Relaxed structures: Ta3Sb

In Ta3Sb, a fraction x of the Sb atoms was replaced by Sn. Every composition used one cell of 8 atoms with 2 of these sites, and the atoms and the lattice relaxed.

Ta6SnSb (Pm-3), relaxed in PBE (VASP):
{"group": "Pm-3", "cell": {"a": 5.311}, "sites": [["Sb", "1b", 0.5, 0.5, 0.5], ["Sn", "1a", 0, 0, 0], ["Ta", "6f", 0, 0.5, 0.2511]]}

Ta3Sn (Pm-3n), relaxed in PBE (VASP):
{"group": "Pm-3n", "cell": {"a": 5.323}, "sites": [["Sn", "2a", 0, 0, 0], ["Ta", "6c", 0, 0.5, 0.25]]}
